Crystal record: CoC4N6 (P42/mnm)

This crystal was derived from MnC4N6 (P42/mnm) by replacing Mn by Cu, then replacing Cu by Co.

The geometry is from r2SCAN+rVV10 (VASP, 520 eV cutoff) under symmetry constraints. Single-point runs followed with the hybrid HSE06 (VASP). Values from rev-vdW-DF2 (VASP) follow a separate relaxation.

Computing times, on virtual CPUs of a shared Intel Xeon server
Method | k-points | One run
r2SCAN+rVV10 (VASP) | 3×3×3 | not given
rev-vdW-DF2 (VASP) | 3×3×3 | not given
HSE06 (VASP) | 2×2×2 | not given
HSEsol (VASP) | 2×2×2 | not given
PBEsol+DMFT (w2dynamics) | 6×6×6 | 9 min on 8 CPUs
One run is the wall time to compute the 22-atom cell from scratch, at fixed geometry with those k-points, plus any analysis of its bands, orbitals and charges, which differs between methods. DMFT's k-points and times are for primitive cells, which can have fewer atoms, and one run covers its bands and all the iterations of its loop.

The formation energy's elemental references include diamond-cubic C. Optical values are for the mean permittivity over polarisations, from direct transitions, broadened by 0.1 eV or more, and lack excitons, local fields and phonons. They have a k-mesh of their own (6×6×6), which can leave them a few per cent off. For HSE06 they come from the transitions of r2SCAN+rVV10, all moved by the difference between the direct gaps, which can jump by a few tenths of an eV where that gap changes its k-point or its bands. The onset of absorption is not the band gap. In tests on known crystals, it was typically 23% too low in PBEsol and 8% too low in r2SCAN, but 9% too high with the hybrid HSE06. Where d or f shells are partly filled, semilocal DFT can put their empty levels several eV too low, or make an insulator a metal, and the spectrum is then far off. In tests on transparent crystals, the index at 589 nm was typically 11% too high in PBEsol and 6% too high in r2SCAN, and 3 or 4% off with the hybrid HSE06. Bulk CoC4N6 was computed with parallel spins. At its relaxed geometry under rev-vdW-DF2, one antiparallel start ends within 15 meV per magnetic atom, so the true order is left open. That test may not hold for r2SCAN+rVV10, which finds much larger moments.

The crystal is tetragonal, P42/mnm (No. 136), with a = 6.537 Å, c = 7.448 Å. Its sites are C 8j (0.300, 0.300, 0.153); N 4f (0.232, 0.232, 0), 8j (0.350, 0.350, 0.297); Co 2a (0, 0, 0). Co has 6 N at 2.05 to 2.14 Å.

Band gap (eV): r2SCAN+rVV10 gives 1.19, HSE06 gives 3.95, rev-vdW-DF2 gives 0.81
Formation energy (eV/atom): r2SCAN+rVV10 gives 0.260
Spin moment per atom (μB): r2SCAN+rVV10 gives 0.27, HSE06 gives 0.27, rev-vdW-DF2 gives 0.09
Volume per atom (Å³): r2SCAN+rVV10 gives 14.47
Onset of strong absorption (10 per μm), in eV: r2SCAN+rVV10 gives 2.60, HSE06 gives 5.34
Reflectance at 589 nm (%): r2SCAN+rVV10 gives 11.4, HSE06 gives 7.1

In r2SCAN+rVV10 the valence edge is mainly Co d; the conduction edge is mainly Co d. Dynamical mean-field theory (PBEsol+DMFT in w2dynamics; U = 8.1 eV and J = 0.88 eV on Co d; a static U of 6 eV on N p) describes the paramagnet at 600 K. Such results depend on U and J. The paramagnet is an insulator, but the Monte Carlo doesn't settle the size of its gap. It has unscreened d moments of up to 2.8 μB.

In r2SCAN+rVV10 it is unstable against its elements.